Relaxed structures: InTe

Films of InTe with (110) faces were cut to different thicknesses. Each has the bulk's composition, and bare surfaces. The in-plane lattice was held at the bulk's, and all atoms relaxed.

The (110) surface of InTe (Fm-3m), 4.4 Å film, relaxed in PBEsol (Quantum ESPRESSO):
4
Lattice="4.3471 0 0 0 6.1478 0 0 0 15.1777" pbc="T T F"
Te 2.174 0 6.189
In 2.174 3.074 7.021
In 0 0 8.156
Te 0 3.074 8.989

The (110) surface of InTe (Fm-3m), 8.7 Å film, relaxed in PBEsol (Quantum ESPRESSO):
8
Lattice="4.3471 0 0 0 6.1478 0 0 0 19.5332" pbc="T T F"
Te 2.174 0 6.214
In 2.174 3.074 6.768
In 0 0 8.245
Te 0 3.074 8.808
Te 2.174 0 10.725
In 2.174 3.074 11.288
In 0 0 12.765
Te 0 3.074 13.32

The (110) surface of InTe (Fm-3m), 13.1 Å film, relaxed in PBEsol (Quantum ESPRESSO):
12
Lattice="4.3471 0 0 0 6.1478 0 0 0 23.8886" pbc="T T F"
Te 2.174 0 6.44
In 2.174 3.074 6.716
In 0 0 8.465
Te 0 3.074 8.81
Te 2.174 0 10.746
In 2.174 3.074 11.037
In 0 0 12.852
Te 0 3.074 13.143
Te 2.174 0 15.078
In 2.174 3.074 15.424
In 0 0 17.173
Te 0 3.074 17.449

The (110) surface of InTe (Fm-3m), 17.4 Å film, relaxed in PBEsol (Quantum ESPRESSO):
16
Lattice="4.3471 0 0 0 6.1478 0 0 0 28.244" pbc="T T F"
Te 2.174 0 6.406
In 2.174 3.074 6.705
In 0 0 8.43
Te 0 3.074 8.809
Te 2.174 0 10.819
In 2.174 3.074 10.993
In 0 0 12.895
Te 0 3.074 13.159
Te 2.174 0 15.085
In 2.174 3.074 15.349
In 0 0 17.251
Te 0 3.074 17.425
Te 2.174 0 19.435
In 2.174 3.074 19.815
In 0 0 21.539
Te 0 3.074 21.838
